Relaxed structures: As2S3

Sheets with different numbers of (010) layers were taken from layered As2S3, stacked as in the bulk. Each sheet stands free in vacuum, and its atoms and in-plane lattice relaxed.

As2S3 (P21/c), relaxed in PBE+D3(BJ) (Quantum ESPRESSO):
{"group": "P2_1/c", "cell": {"a": 4.04, "b": 9.384, "c": 12.236, "beta": 108.82}, "sites": [["As", "4e", 0.115, 0.1903, 0.2378], ["As", "4e", 0.3872, 0.1761, 0.5123], ["S", "4e", 0.0747, 0.7032, 0.6206], ["S", "4e", 0.1603, 0.0941, 0.6535], ["S", "4e", 0.3947, 0.6155, 0.399]]}
